Computed properties of Mo4Cr5 (I4/mmm)

The starting structure is a calculated one from the Alexandria database (agm003266984).

Structure relaxed by r2SCAN in our DFT code. Also run on that structure: the hybrid HSE06 (our DFT code). Relaxed separately: PBEsol (our DFT code) and the machine-learned potential SevenNet-0.

Computing times, on virtual CPUs of a shared AMD EPYC server
Method | k-points | One run
r2SCAN (our DFT code) | 12×12×12 | 93 s on 2 CPUs
r2SCAN (VASP) | 12×12×12 | not given
PBEsol (our DFT code) | 12×12×12 | 87 s on 1 CPU
r2SCAN (our DFT code, second run) | 12×12×12 | 95 s on 1 CPU
MS1 (VASP) | 12×12×12 | not given
HSE06 (our DFT code) | 11×11×11 | 66 s on 16 CPUs
HSEsol (our DFT code) | 11×11×11 | 84 s on 16 CPUs
SevenNet-0 | n/a | under 1 s on 1 CPU
One run is the wall time to compute the 9-atom cell from scratch, at fixed geometry with those k-points, plus any analysis of its bands, orbitals and charges, which differs between methods.

The properties listed below are for a state with no moment on Cr. HSE06 tends to make a metal's bands too wide and its moments too large, so a GGA is often nearer to measurement. The density of states is a broadened average over interpolated bands, and can be 20% or more from the value at the Fermi level itself.

Tetragonal, I4/mmm (No. 139), with a = 8.957 Å, c = 2.999 Å
Cr 2a (0, 0, 0), 8h (0.337, 0.337, 0)
Mo 8i (0, 0.323, 0)

At 0 K, PBEsol finds no imaginary vibration at the zone centre. In r2SCAN it is unstable against its elements.

Property | r2SCAN | HSE06 | PBEsol | SevenNet-0
Formation energy (eV/atom) | 0.242 | n/a | 0.095 | 0.035
Volume per atom (Å³) | 13.37 | n/a | 13.13 | 13.67
Bulk modulus (GPa) | n/a | n/a | 273 | 237
Density of states at E_F (states/eV per atom) | 0.61 | 0.43 | 0.71 | n/a
Shear modulus (GPa) | n/a | n/a | 124 | 26
Debye temperature from elasticity (K) | n/a | n/a | 522 | 244
Highest phonon at Γ (cm⁻¹) | n/a | n/a | 335 | 256

It has no band gap in r2SCAN, and the states at the Fermi level are mainly Cr d and Mo d. It has none in HSE06 or HSEsol either.